Relaxed structures from a DFT study of Ga on Ti's site in SrTiO3 (Pm-3m)

They can include metastable forms and reference structures, such as a clean host or a free molecule. Learned potentials proposed many of the starting structures, and made any amorphous part.

A periodic cell (GaO36Sr12Ti11, charge -1), relaxed in r2SCAN:
60
Lattice="3.9067 7.8133 3.9067 3.9067 3.9067 -7.8133 -3.9067 7.8133 -3.9067" pbc="T T T"
Sr 0.006 11.726 -11.711
Sr 3.914 7.804 -7.804
O 1.958 9.758 -7.812
Sr 0.008 11.724 -7.826
O 1.947 13.669 -7.8
O 0.002 5.87 -5.861
Ti 1.99 5.861 -5.857
O 3.892 5.857 -5.863
O 1.95 7.818 -5.857
O 5.861 7.831 -5.855
Ti 5.861 9.736 -5.856
O 0.005 9.768 -5.871
Ti 1.954 9.766 -5.862
O 3.904 9.778 -5.863
O 1.945 11.716 -5.853
Ti 1.948 13.67 -5.897
O 3.906 13.669 -5.862
Ti 5.858 13.673 -5.86
O 1.951 15.626 -5.851
O 5.853 15.624 -5.861
O 3.9 17.576 -5.858
Ti -1.952 9.768 -5.823
O 1.947 1.959 -3.904
O 1.947 5.866 -3.902
Sr -0.012 7.818 -3.898
Sr 3.917 7.806 -3.916
O -1.949 9.77 -3.92
O 1.96 9.759 -3.912
O 5.861 9.776 -3.9
Sr -0.009 11.713 -3.894
Sr 3.909 11.718 -3.908
O 1.96 13.667 -3.91
O 5.852 13.674 -3.908
Sr 3.905 15.626 -3.909
O -0.001 1.957 -1.953
O 1.962 3.911 -1.961
O 0.002 5.847 -1.953
Ti -1.958 5.89 -1.957
Ti 1.95 5.859 -1.951
O -1.955 7.797 -1.96
O 1.956 7.809 -1.958
Ga -1.954 9.767 -1.953
O 0.013 9.768 -1.952
Ti 1.915 9.764 -1.957
O 3.904 9.755 -1.952
O 1.969 11.719 -1.961
O 0.006 13.679 -1.956
Ti 1.965 13.672 -1.968
O 1.956 15.626 -1.962
O 3.901 5.858 -1.942
Ti 5.845 9.765 -1.94
O 5.844 11.72 -1.945
O 1.948 5.868 -0.002
Sr -0.01 7.82 -0.009
Sr 3.906 7.812 0.002
O 1.959 9.765 0
Sr -0.011 11.711 -0.01
Sr 3.902 11.717 0
O 1.952 13.664 -0.007
O 1.959 7.816 1.953

A periodic cell (GaO36Sr12Ti11, charge +1), relaxed in r2SCAN:
60
Lattice="3.9067 7.8133 3.9067 3.9067 3.9067 -7.8133 -3.9067 7.8133 -3.9067" pbc="T T T"
Ti 1.915 9.658 -9.78
O 1.425 11.986 -9.762
O 2.06 5.861 -7.781
O 1.974 9.831 -7.85
Sr 3.928 11.735 -7.791
O 2.052 13.739 -7.789
Sr 3.909 15.628 -7.792
Sr -0.052 11.67 -7.702
Ti 1.839 5.823 -5.865
O 2.189 7.772 -5.875
O 5.723 7.843 -5.863
O 0.04 9.694 -5.892
Ti 5.814 9.735 -5.863
Ti 1.971 9.762 -5.877
O 3.917 9.879 -5.877
O 1.942 11.719 -5.853
Ti 1.954 13.683 -5.919
O 3.89 17.491 -5.864
O 4.216 5.282 -5.846
O 0.032 5.949 -5.85
Ti -1.973 9.763 -5.803
O 0.004 13.644 -5.844
O 3.948 13.699 -5.785
O 1.921 15.617 -5.813
Sr 0.025 11.749 -3.961
O 1.96 1.977 -3.904
O -1.974 5.944 -3.887
O 2.034 5.879 -3.94
Sr 0.018 7.846 -3.931
Sr 3.913 7.841 -3.863
O -1.86 9.837 -3.924
O 1.975 9.768 -3.917
O 5.858 9.767 -3.913
Sr 3.871 11.703 -3.923
O 1.969 13.65 -3.878
Sr 3.844 15.624 -3.914
O -1.879 3.938 -1.96
O 1.9 3.939 -1.98
Ti 1.951 5.9 -1.958
O -0.052 6.077 -1.99
O 2.031 7.822 -1.956
Ti 1.961 9.774 -1.957
Ga -1.783 9.929 -1.957
O 5.785 11.714 -1.956
O -0.009 13.616 -1.968
Ti 1.883 13.678 -1.98
O 1.922 15.625 -1.969
O 0.015 1.956 -1.941
O 0.049 9.709 -1.95
O 3.904 9.749 -1.947
Ti 5.849 9.768 -1.931
O 2.005 11.732 -1.909
Sr 0.021 3.917 -0.035
O 1.93 5.875 -0.018
Sr 3.914 7.817 -0.023
O 1.966 9.775 0.028
Sr 3.914 11.682 0.004
O 1.988 7.821 1.947
Ti 1.96 9.704 1.957
Sr 3.853 7.754 3.823

A periodic cell (GaO36Sr12Ti11, charge -1), relaxed in r2SCAN:
60
Lattice="3.9067 7.8133 3.9067 3.9067 3.9067 -7.8133 -3.9067 7.8133 -3.9067" pbc="T T T"
Ti 1.948 9.8 -9.769
O 1.786 11.7 -9.693
O 1.995 5.945 -7.813
Sr 0.009 7.819 -7.816
O 1.914 9.677 -7.811
Sr 0.001 11.726 -7.818
Sr 3.902 11.727 -7.811
O 1.997 13.751 -7.802
O 2.109 3.909 -5.935
Ti 1.995 5.862 -5.856
O -1.782 7.811 -5.948
O 3.907 9.608 -5.906
Ti 1.952 9.766 -5.86
O 2.118 11.719 -5.933
O -0.003 13.5 -5.893
Ti 1.953 13.671 -5.899
Ti 5.859 13.676 -5.859
O 3.9 17.408 -5.902
O 3.891 6.028 -5.819
O 1.783 7.82 -5.773
Ti -1.957 9.775 -5.818
O 0.007 9.938 -5.824
O 5.703 11.725 -5.781
O 3.908 13.839 -5.815
O 1.784 15.626 -5.774
O 1.999 2.038 -3.905
Sr 0.001 3.91 -3.906
O 1.902 5.78 -3.903
O -1.905 5.929 -3.912
Sr -3.895 7.818 -3.896
Sr -0.016 7.816 -3.899
Sr 3.923 7.813 -3.914
O -1.99 9.685 -3.921
O 5.813 9.696 -3.901
O 2.011 9.843 -3.91
Sr -0.001 11.719 -3.896
Sr 3.907 11.719 -3.904
O 1.912 13.588 -3.91
O -1.791 3.902 -2.032
Ti 1.954 5.868 -1.95
O 2.127 7.806 -2.039
O 0.018 9.598 -1.995
Ga -1.953 9.767 -1.952
Ti 1.915 9.77 -1.954
O -1.785 11.739 -2.027
O 3.909 13.517 -1.998
Ti 1.968 13.681 -1.968
O 1.792 3.906 -1.877
O 0.002 6.021 -1.909
Ti 5.848 9.763 -1.933
O 3.908 9.925 -1.906
O 1.801 11.716 -1.879
O 0.008 13.844 -1.912
Sr 0.006 3.902 0.006
O 1.995 5.952 -0.004
Sr 3.901 7.816 0.005
O 1.912 9.681 0.002
Sr -0.007 11.719 -0.008
O 3.909 9.601 1.913
Ti 1.961 5.827 1.96

A periodic cell (GaO78Sr26Ti25, charge -1), relaxed in r2SCAN:
130
Lattice="11.72 3.9067 0 0 11.72 -3.9067 3.9067 0 11.72" pbc="T T T"
O 1.952 7.814 -1.96
Ti 1.947 9.804 -1.954
O 3.909 9.755 -1.955
Ti 5.856 9.767 -1.954
O 7.813 9.757 -1.953
Ti 9.766 9.765 -1.951
O 11.718 9.765 -1.954
O 1.953 11.701 -1.957
O 5.867 11.714 -1.955
O 9.761 11.717 -1.951
O 7.812 13.666 -1.953
Ti 9.752 13.675 -1.953
O 11.712 13.663 -1.953
Sr 0.012 0.016 0.015
O 1.956 1.955 -0.02
Sr 3.891 3.893 0.015
Sr 7.816 3.908 0.011
O 1.953 5.869 -0.002
O 5.858 5.86 -0.002
O 9.756 5.86 -0.007
Sr 3.896 7.812 0
Sr 7.819 7.807 0.005
Sr 11.735 7.798 0.013
O 1.954 9.758 0.002
O 5.86 9.764 -0.001
O 9.766 9.769 0.002
Sr 3.891 11.735 -0.014
Sr 7.807 11.727 -0.005
Sr 11.73 11.721 -0.001
O 9.768 13.673 0.002
Ti 9.803 5.861 1.948
Ga 1.953 1.953 1.953
O 3.926 1.952 1.954
Ti 5.823 1.952 1.959
O 1.954 3.926 1.957
O 5.87 3.909 1.952
O 9.757 3.904 1.955
Ti 1.959 5.823 1.954
O 3.914 5.871 1.953
Ti 5.874 5.858 1.953
O 7.814 5.867 1.953
O 11.7 5.861 1.952
O 1.954 7.813 1.96
O 5.865 7.817 1.95
O 9.759 7.819 1.954
Ti 1.954 9.753 1.951
O 3.909 9.768 1.953
Ti 5.86 9.768 1.951
O 7.813 9.777 1.953
Ti 9.77 9.766 1.954
O 11.717 9.778 1.954
O 5.861 11.72 1.952
O 9.762 11.722 1.954
Ti 9.768 13.675 1.953
O 11.72 13.674 1.953
O 13.674 15.619 1.965
O 1.95 1.952 3.926
O 5.87 1.953 3.914
Sr 3.895 3.891 3.892
Sr 7.81 3.905 3.896
Sr 11.735 3.92 3.891
O 5.859 5.861 3.907
O 9.756 5.861 3.909
Sr 3.903 7.807 3.901
Sr 7.819 7.811 3.9
Sr 11.733 7.799 3.893
O 5.86 9.763 3.904
O 9.766 9.769 3.907
O 13.673 9.775 3.913
Sr 3.905 11.731 3.906
Sr 7.81 11.726 3.912
Sr 11.727 11.714 3.903
O 9.777 13.673 3.906
O 13.675 13.666 3.91
Ti 13.672 5.854 5.822
O 5.86 7.813 5.849
O 5.861 11.717 5.849
O 3.908 1.954 5.869
Ti 5.858 1.954 5.874
O 7.817 1.956 5.867
O 5.86 3.909 5.859
O 9.764 3.908 5.86
O 3.905 5.86 5.863
Ti 5.857 5.86 5.859
O 7.811 5.86 5.864
Ti 9.767 5.86 5.857
O 11.714 5.861 5.868
O 9.764 7.814 5.861
O 13.672 7.816 5.871
O 3.908 9.767 5.857
Ti 5.86 9.77 5.86
O 7.814 9.767 5.858
Ti 9.767 9.767 5.86
O 11.719 9.767 5.862
Ti 13.673 9.763 5.86
O 9.769 11.719 5.86
O 13.673 11.72 5.871
Ti 9.766 13.673 5.863
O 11.722 13.673 5.856
Ti 13.675 13.673 5.861
O 5.866 1.953 7.814
Sr 3.907 3.895 7.815
Sr 7.807 3.902 7.821
Sr 11.726 3.912 7.806
O 5.857 5.867 7.81
O 9.756 5.86 7.814
O 13.667 5.86 7.813
Sr 3.91 7.82 7.819
Sr 7.807 7.819 7.817
Sr 11.723 7.806 7.808
O 5.86 9.758 7.807
O 9.767 9.765 7.813
O 13.672 9.77 7.816
Sr 7.798 11.734 7.827
Sr 11.715 11.723 7.82
O 9.777 13.673 7.811
O 13.674 13.673 7.813
O 3.905 1.952 9.758
Ti 5.86 1.959 9.804
O 7.819 1.952 9.758
O 5.86 3.914 9.755
O 9.77 3.905 9.767
O 13.673 3.904 9.768
Ti 5.859 5.873 9.769
O 7.813 5.859 9.766
Ti 9.765 5.858 9.767
O 11.716 5.856 9.76
Ti 13.675 5.859 9.753
O 9.771 7.811 9.767
O 13.672 7.813 9.768

A periodic cell (GaO78Sr26Ti25, charge +1), relaxed in r2SCAN:
130
Lattice="11.72 3.9067 0 0 11.72 -3.9067 3.9067 0 11.72" pbc="T T T"
O 2.034 7.846 -1.963
O 5.715 7.836 -1.95
Ti 1.897 9.652 -1.958
O 7.784 9.693 -1.951
Ti 5.828 9.794 -1.956
Ti 9.742 9.761 -1.96
O 11.719 9.826 -1.961
O 3.82 10.025 -1.957
O 5.934 11.72 -1.956
O 1.436 11.974 -1.958
O 11.684 13.583 -1.953
O 7.805 13.666 -1.956
Ti 9.735 13.656 -1.952
O 9.691 11.698 -1.932
Sr 11.705 7.814 -0.05
O 2.022 2.032 -0.031
Sr 3.929 3.908 -0.035
Sr 7.779 3.878 -0.031
O 9.844 5.838 0.038
O 1.941 5.878 -0.017
O 5.85 5.862 0.008
Sr 3.894 7.808 0.012
Sr 7.772 7.822 -0.041
O 9.767 9.732 0.008
O 1.931 9.845 -0.027
O 5.832 9.764 -0.004
Sr 3.928 11.737 0.044
Sr 7.802 11.711 0.004
Sr 11.67 11.699 0.012
O 9.754 13.661 0.01
O 1.792 3.959 1.949
O 3.887 5.782 1.949
Ti 9.624 5.816 1.945
O 2.024 7.828 1.913
O 5.773 7.803 1.949
O 7.827 9.61 1.941
O 11.712 13.613 1.949
O 3.952 1.899 1.954
Ti 5.871 1.948 1.969
Ga 2.11 2.129 1.953
O 5.906 3.919 1.956
O 9.67 3.886 1.96
O 12.027 5.24 1.952
Ti 1.899 5.869 1.951
Ti 5.764 5.856 1.956
O 7.823 5.965 1.956
O 10.039 7.738 1.963
Ti 9.764 9.731 1.955
Ti 1.945 9.766 1.951
O 3.904 9.82 1.952
Ti 5.846 9.754 1.955
O 11.712 9.9 1.96
O 5.927 11.702 1.95
O 9.678 11.691 1.957
Ti 9.744 13.642 1.969
O 2.017 2.027 3.934
O 5.863 1.958 3.915
Sr 7.783 3.869 3.937
O 9.851 5.836 3.884
O 5.854 5.874 3.902
Sr 3.883 7.823 3.914
Sr 7.784 7.817 3.938
O 9.749 9.734 3.904
O 5.868 9.76 3.905
O 13.669 9.792 3.907
Sr 3.894 11.726 3.897
Sr 7.804 11.717 3.912
Sr 11.698 11.724 3.913
O 9.779 13.658 3.905
O 13.659 13.66 3.895
Sr 11.657 3.837 4.005
Sr 3.926 3.919 3.956
Sr 11.718 7.828 3.958
O 7.818 5.85 5.826
Ti 13.671 5.858 5.805
O 3.896 9.771 5.834
O 5.868 11.727 5.848
Ti 13.643 13.658 5.847
O 3.914 1.921 5.901
Ti 5.858 1.946 5.9
O 7.813 1.99 5.867
O 5.838 3.914 5.862
O 9.78 3.899 5.88
O 13.637 3.913 5.876
Ti 9.772 5.849 5.854
O 3.903 5.873 5.858
Ti 5.854 5.856 5.868
O 11.723 5.879 5.874
O 5.859 7.826 5.878
O 9.749 7.805 5.857
O 13.69 7.828 5.894
Ti 5.848 9.761 5.86
O 7.8 9.765 5.869
Ti 9.753 9.761 5.86
O 11.708 9.753 5.861
Ti 13.666 9.762 5.859
O 9.749 11.712 5.859
O 13.663 11.72 5.866
Ti 9.754 13.672 5.859
O 11.713 13.659 5.853
Sr 15.555 15.566 7.711
O 5.873 1.952 7.809
Sr 3.892 3.884 7.803
Sr 7.814 3.887 7.809
Sr 11.714 3.907 7.815
O 5.87 5.894 7.808
O 9.763 5.874 7.816
O 13.655 5.865 7.837
Sr 3.863 7.786 7.791
Sr 7.817 7.795 7.785
Sr 11.718 7.81 7.809
O 5.824 9.845 7.829
O 9.734 9.762 7.817
O 13.66 9.78 7.82
Sr 7.828 11.736 7.779
Sr 11.706 11.716 7.814
O 13.664 13.662 7.809
O 7.821 1.979 9.733
O 5.818 3.922 9.722
Ti 13.671 5.86 9.732
O 3.909 1.933 9.757
Ti 5.855 1.925 9.814
O 9.784 3.914 9.759
O 13.631 3.905 9.764
Ti 5.85 5.788 9.761
O 7.799 5.812 9.774
Ti 9.751 5.867 9.762
O 11.707 5.928 9.806
O 13.714 7.811 9.778
O 9.77 1.963 11.711

A periodic cell (GaO36Sr12Ti11, charge -1), relaxed in r2SCAN:
60
Lattice="3.9067 7.8133 3.9067 3.9067 3.9067 -7.8133 -3.9067 7.8133 -3.9067" pbc="T T T"
O 1.888 7.812 -9.662
O 0 9.836 -9.655
Sr 3.898 7.809 -7.812
O 2.079 9.88 -7.814
Sr -0.01 11.725 -7.837
O 1.828 13.556 -7.805
Sr 3.888 15.628 -7.829
O 3.893 5.789 -5.99
O 2.023 7.821 -5.974
O 0.01 9.699 -5.997
O 3.912 13.6 -5.993
O 2.028 15.629 -5.974
Ti 1.99 5.866 -5.875
Ti 1.947 9.774 -5.88
Ti 1.933 13.677 -5.912
O -2.015 7.813 -5.757
Ti -1.959 9.782 -5.83
O 1.874 3.908 -5.746
O 0.005 5.941 -5.744
O 5.794 7.833 -5.748
O 3.908 9.85 -5.75
O 1.881 11.721 -5.74
O 2.072 5.98 -3.909
Sr -0.015 7.826 -3.913
Sr 3.91 7.817 -3.929
O 1.839 9.651 -3.913
O -1.823 9.885 -3.93
O 5.982 9.889 -3.908
Sr -0.007 11.73 -3.908
Sr 3.902 11.722 -3.92
O 5.733 13.564 -3.912
O 2.082 13.783 -3.913
Sr 3.904 15.634 -3.93
O 2.038 3.913 -2.081
O 0.008 5.782 -2.076
O -1.884 7.8 -2.078
O 3.909 9.686 -2.08
O 2.041 11.719 -2.077
O 0.01 13.609 -2.078
Ti -1.968 5.899 -1.976
Ti 1.94 5.872 -1.962
Ga -1.957 9.773 -1.965
Ti 1.908 9.779 -1.968
Ti 1.966 13.684 -1.984
Ti 5.833 9.773 -1.949
O 0.006 2.03 -1.839
O 3.909 5.933 -1.827
O 1.891 7.811 -1.847
O 0.016 9.838 -1.835
Sr 0.003 0.014 -0.014
O 1.833 5.751 -0.009
Sr -0.006 7.826 -0.025
Sr 3.895 7.819 -0.003
O 5.743 9.657 -0.007
O 2.085 9.878 -0.005
Sr 3.902 11.729 -0.012
O 1.84 13.553 -0.008
O 2.03 7.82 1.837
Ti 1.94 9.774 1.94
Ti 1.951 5.834 1.95

A periodic cell (GaO78Sr26Ti25, charge -1), relaxed in r2SCAN:
130
Lattice="11.72 3.9067 0 0 11.72 -3.9067 3.9067 0 11.72" pbc="T T T"
O 3.911 9.745 -2.033
Ti 1.943 9.81 -1.951
Ti 9.764 9.767 -1.952
O 1.963 11.701 -2.017
O 9.781 11.716 -2.026
O 7.822 13.655 -2.038
Ti 9.747 13.674 -1.953
O 1.94 7.807 -1.891
Ti 5.854 9.77 -1.95
O 7.814 9.774 -1.86
O 5.857 11.714 -1.882
O 11.722 13.675 -1.866
Sr 0.004 0.012 0.004
O 2.028 2.014 -0.018
Sr 3.899 3.902 0.017
Sr 7.812 3.907 0.005
O 1.865 5.805 0
O 9.678 5.788 0.006
O 5.938 5.933 0.002
Sr 3.901 7.813 0.004
Sr 7.821 7.808 0.004
Sr 11.729 7.805 0.006
O 5.775 9.691 0.001
O 2.043 9.824 0.006
O 9.853 9.845 0.005
Sr 3.898 11.73 -0.002
Sr 7.806 11.728 0.001
Sr 11.726 11.722 -0.001
O 9.69 13.603 0.005
O 5.881 3.909 1.881
O 3.906 5.858 1.871
Ti 9.809 5.859 1.942
O 11.701 5.853 1.881
O 1.97 7.823 1.898
O 9.771 7.822 1.889
O 7.813 9.759 1.868
O 5.88 11.724 1.873
O 11.723 13.667 1.867
Ga 1.954 1.953 1.955
O 3.926 1.964 2.03
Ti 5.817 1.956 1.969
O 1.941 3.927 2.021
O 9.746 3.906 2.032
Ti 1.965 5.817 1.956
Ti 5.881 5.862 1.956
O 7.805 5.881 2.045
O 5.845 7.819 2.032
Ti 1.955 9.745 1.953
O 3.91 9.795 2.044
Ti 5.862 9.77 1.956
Ti 9.772 9.766 1.952
O 11.716 9.793 2.04
O 9.75 11.726 2.033
Ti 9.766 13.676 1.957
O 1.881 1.894 3.929
O 5.947 2.028 3.907
Sr 3.902 3.895 3.906
Sr 7.813 3.91 3.907
Sr 11.729 3.913 3.894
O 5.769 5.79 3.909
O 2.036 5.935 3.918
O 9.835 5.934 3.915
Sr 3.91 7.807 3.901
Sr 7.823 7.815 3.903
Sr 11.733 7.804 3.899
O 9.686 9.702 3.911
O 5.947 9.839 3.904
Sr 3.907 11.73 3.908
Sr 7.808 11.725 3.914
Sr 11.725 11.715 3.906
O 13.591 13.609 3.916
O 9.86 13.744 3.91
O 3.911 1.94 5.793
O 9.784 3.911 5.791
O 7.81 5.847 5.777
Ti 13.673 5.85 5.82
O 5.876 7.813 5.778
O 13.687 7.821 5.807
O 3.91 9.75 5.772
O 11.72 9.755 5.783
O 9.784 11.72 5.792
Ti 5.859 1.956 5.886
O 7.818 1.975 5.949
O 5.843 3.91 5.93
O 13.658 3.91 5.942
Ti 5.861 5.865 5.862
Ti 9.767 5.862 5.855
O 11.716 5.878 5.949
O 9.751 7.815 5.935
Ti 5.857 9.774 5.862
O 7.815 9.782 5.944
Ti 9.767 9.768 5.862
Ti 13.675 9.762 5.862
O 5.847 11.715 5.919
O 13.658 11.722 5.949
Ti 9.766 13.675 5.868
Ti 13.671 13.672 5.861
O 3.905 5.878 5.955
O 11.725 13.69 5.953
O 5.787 1.883 7.809
Sr 3.907 3.899 7.817
Sr 7.809 3.909 7.823
Sr 11.723 3.907 7.808
O 9.677 5.792 7.817
O 5.944 5.928 7.811
O 13.743 5.934 7.824
Sr 3.904 7.822 7.823
Sr 7.809 7.824 7.818
Sr 11.723 7.812 7.809
O 5.779 9.695 7.808
O 13.587 9.696 7.823
O 9.848 9.835 7.816
Sr 7.801 11.733 7.829
Sr 11.708 11.721 7.822
O 9.697 13.603 7.81
O 13.765 13.747 7.818
O 7.819 1.935 9.681
O 5.877 3.906 9.691
O 13.691 3.907 9.702
O 3.906 5.836 9.681
O 11.716 5.843 9.686
Ti 13.674 5.861 9.747
O 9.784 7.81 9.694
O 3.903 1.968 9.838
Ti 5.861 1.966 9.811
O 9.75 3.905 9.842
Ti 5.858 5.884 9.771
Ti 9.766 5.86 9.767
O 7.813 5.87 9.858
O 13.656 7.813 9.852

A periodic cell (GaO36Sr12Ti11, charge -1), relaxed in HSE06:
60
Lattice="3.9067 7.8133 3.9067 3.9067 3.9067 -7.8133 -3.9067 7.8133 -3.9067" pbc="T T T"
Sr 0.004 11.724 -11.712
Ti 1.947 9.793 -9.771
Sr 3.912 7.806 -7.805
O 1.957 9.759 -7.811
Sr 0.007 11.721 -7.826
O 1.948 13.668 -7.783
O -0.004 5.868 -5.86
Ti 1.988 5.861 -5.856
O 3.875 5.857 -5.863
O 1.95 7.817 -5.859
O 5.859 7.846 -5.856
Ti 5.863 9.739 -5.855
O 0.005 9.766 -5.87
Ti 1.955 9.766 -5.863
O 3.903 9.778 -5.861
O 1.945 11.716 -5.853
Ti 1.948 13.67 -5.895
O 3.906 13.668 -5.86
Ti 5.858 13.672 -5.86
O 1.953 15.626 -5.853
O 5.853 15.619 -5.861
O 3.901 17.576 -5.858
Ti -1.951 9.767 -5.826
O 1.948 5.864 -3.902
Sr -0.01 7.817 -3.899
Sr 3.917 7.809 -3.916
O -1.949 9.77 -3.938
O 1.958 9.761 -3.912
O 5.862 9.775 -3.901
Sr -0.007 11.716 -3.894
Sr 3.909 11.717 -3.908
O 1.96 13.669 -3.904
O 5.85 13.674 -3.907
Sr 3.904 15.628 -3.911
O 0 1.958 -1.954
O 1.961 3.911 -1.961
O 0.002 5.847 -1.955
Ti 1.949 5.859 -1.95
O -1.953 7.78 -1.96
O 1.956 7.809 -1.955
Ga -1.954 9.767 -1.954
O 0.03 9.768 -1.952
Ti 1.917 9.764 -1.957
O 3.91 9.757 -1.953
O 1.968 11.719 -1.959
O 0.004 13.678 -1.956
Ti 1.966 13.672 -1.969
O 1.953 15.627 -1.959
O 3.901 5.86 -1.944
Ti 5.844 9.765 -1.939
O 5.845 11.721 -1.947
O 1.949 5.867 -0.003
Sr -0.009 7.818 -0.008
Sr 3.907 7.811 0.004
O 1.961 9.765 -0.001
O 5.854 9.77 -0.003
Sr -0.009 11.714 -0.01
Sr 3.901 11.718 0.001
O 1.951 13.665 -0.006
O 1.959 7.822 1.952

A periodic cell (GaO36Sr12Ti11, net moment 1 μB), relaxed in HSE06:
60
Lattice="3.9067 7.8133 3.9067 3.9067 3.9067 -7.8133 -3.9067 7.8133 -3.9067" pbc="T T T"
O 0.002 9.774 -9.759
O 2.014 5.853 -7.785
O -1.934 9.76 -7.802
O 1.969 9.763 -7.809
Sr 0 11.681 -7.799
Sr 3.899 11.72 -7.814
O 1.928 13.67 -7.787
Sr 3.899 15.626 -7.806
Ti 1.841 5.865 -5.877
O 1.955 7.814 -5.869
Ti 1.941 9.756 -5.864
O 3.906 9.781 -5.856
O 1.944 11.712 -5.85
Ti 1.939 13.672 -5.894
O 1.968 15.629 -5.854
O 5.858 15.617 -5.85
O 0.009 5.876 -5.822
O 3.915 5.851 -5.843
O -1.954 7.811 -5.848
Ti 5.828 9.725 -5.847
Ti -1.986 9.764 -5.837
O -0.004 9.763 -5.82
O 0.012 13.68 -5.799
O 3.915 13.662 -5.841
O 2.112 5.859 -3.959
Sr -0.032 7.833 -3.891
Sr 3.906 7.845 -3.887
O -2.056 9.774 -3.895
O 1.986 9.765 -3.906
O 5.865 9.775 -3.903
Sr -0.011 11.712 -3.905
Sr 3.883 11.706 -3.935
O 1.985 13.676 -3.888
Sr 3.883 15.645 -3.938
O 1.978 3.909 -1.964
O 0.034 5.834 -2.03
Ti -1.97 5.898 -1.979
O -1.915 7.778 -1.951
O 1.964 7.808 -1.969
O 0.051 9.779 -1.969
Ti 1.932 9.768 -1.968
O 1.986 11.723 -1.958
O 5.841 11.719 -1.951
O 0.003 13.679 -1.974
Ti 1.898 13.67 -1.98
Ti 1.966 5.861 -1.929
O 3.921 9.749 -1.94
Ga -1.873 9.769 -1.937
Ti 5.844 9.78 -1.939
Sr -0.02 3.934 -0.029
O 1.922 5.867 -0.021
Sr 3.898 7.818 -0.003
O 1.949 9.765 0.002
Sr 3.878 11.704 0.007
O 1.925 13.658 -0.009
Ti 1.944 9.761 1.93
O 3.908 9.777 1.913
O 1.966 3.946 1.965
O 1.968 7.818 1.955
Sr 3.888 7.784 3.888

A periodic cell (GaO36Sr12Ti11, charge +1), relaxed in DD-RSH-CAM:
60
Lattice="3.9067 7.8133 3.9067 3.9067 3.9067 -7.8133 -3.9067 7.8133 -3.9067" pbc="T T T"
Ti 1.913 9.614 -9.781
O 1.495 11.995 -9.759
O 0.402 13.02 -9.752
O 1.975 9.811 -7.851
O 2.054 5.848 -7.766
O 2.073 13.761 -7.753
Sr 3.906 15.632 -7.785
Sr -0.054 11.661 -7.727
Ti 1.775 5.833 -5.864
O 0.012 5.936 -5.85
O 2.145 7.769 -5.874
O 5.747 7.873 -5.869
O 0.049 9.708 -5.901
Ti 5.799 9.746 -5.857
Ti 1.956 9.769 -5.886
O 3.919 9.862 -5.883
O 1.951 11.722 -5.859
Ti 5.859 13.594 -5.851
O 0.007 13.669 -5.857
Ti 1.951 13.692 -5.925
O 3.892 17.522 -5.859
Ti -1.984 9.761 -5.802
O 3.952 13.684 -5.774
O 1.943 15.627 -5.81
O 2.021 5.879 -3.951
O -1.849 9.858 -3.961
Sr 7.761 11.65 -3.957
Sr 0.025 11.756 -3.988
O 1.953 1.97 -3.918
O -1.982 5.912 -3.873
Sr 0.005 7.849 -3.927
Sr 3.898 7.853 -3.859
O 1.984 9.774 -3.921
O 5.854 9.771 -3.919
Sr 3.854 11.696 -3.924
O 1.952 13.662 -3.856
Sr 3.821 15.632 -3.908
O -1.909 3.927 -1.95
O 1.915 3.949 -1.993
Ti 1.956 5.895 -1.961
O -0.054 6.026 -1.99
O 2.011 7.823 -1.969
O 3.914 9.747 -1.95
Ti 1.977 9.774 -1.959
Ga -1.749 9.954 -1.965
O 5.785 11.722 -1.951
O -0.011 13.638 -1.959
Ti 1.855 13.674 -1.978
O 1.923 15.631 -1.95
O 0.018 1.966 -1.936
O 0.087 9.735 -1.949
Ti 5.85 9.775 -1.927
O 1.996 11.731 -1.915
Sr 0.014 3.924 -0.036
O 1.94 5.886 -0.024
Sr 0.019 7.816 0.014
Sr 3.911 7.819 -0.029
O 1.973 9.766 0.034
Sr 3.911 11.665 0.006
O 1.984 7.83 1.955

A periodic cell (GaO36Sr12Ti11, charge -1), relaxed in DD-RSH-CAM:
60
Lattice="3.9067 7.8133 3.9067 3.9067 3.9067 -7.8133 -3.9067 7.8133 -3.9067" pbc="T T T"
Sr 0.006 11.726 -11.71
Ti 1.948 9.789 -9.771
Sr 3.914 7.805 -7.803
O 1.956 9.76 -7.811
Sr 0.009 11.723 -7.828
O 1.948 13.668 -7.778
O -0.006 5.867 -5.86
Ti 1.984 5.861 -5.856
O 3.87 5.858 -5.863
O 1.95 7.818 -5.86
O 5.859 7.851 -5.857
Ti 5.862 9.743 -5.855
O 0.005 9.766 -5.868
Ti 1.955 9.766 -5.863
O 3.903 9.777 -5.86
O 1.946 11.716 -5.854
Ti 1.947 13.67 -5.891
O 3.905 13.668 -5.859
Ti 5.858 13.673 -5.86
O 1.954 15.626 -5.854
O 5.853 15.617 -5.861
O 3.901 17.576 -5.859
Ti -1.951 9.768 -5.83
O 1.949 5.863 -3.901
Sr -0.012 7.819 -3.896
Sr 3.919 7.807 -3.918
O -1.95 9.77 -3.943
O 1.957 9.762 -3.913
O 5.861 9.775 -3.901
Sr -0.009 11.713 -3.892
Sr 3.909 11.716 -3.909
O 1.96 13.67 -3.903
O 5.85 13.675 -3.907
Sr 3.904 15.628 -3.911
O 0 1.958 -1.955
O 1.96 3.911 -1.96
O 0.002 5.848 -1.956
O -1.954 7.776 -1.96
O 1.956 7.809 -1.955
Ga -1.954 9.767 -1.954
O 0.035 9.767 -1.952
Ti 1.92 9.763 -1.958
O 3.911 9.758 -1.952
O 1.968 11.719 -1.958
O 0.004 13.677 -1.956
Ti 1.965 13.671 -1.968
O 1.953 15.627 -1.958
Ti 1.949 5.859 -1.95
O 3.9 5.86 -1.945
Ti 5.845 9.765 -1.94
O 5.845 11.721 -1.948
O 1.95 5.866 -0.002
Sr -0.011 7.819 -0.01
Sr 3.907 7.811 0.003
O 1.961 9.764 -0.001
O 5.854 9.77 -0.005
Sr -0.011 11.712 -0.012
Sr 3.901 11.718 0.001
O 1.952 13.666 -0.006
O 1.958 7.824 1.952
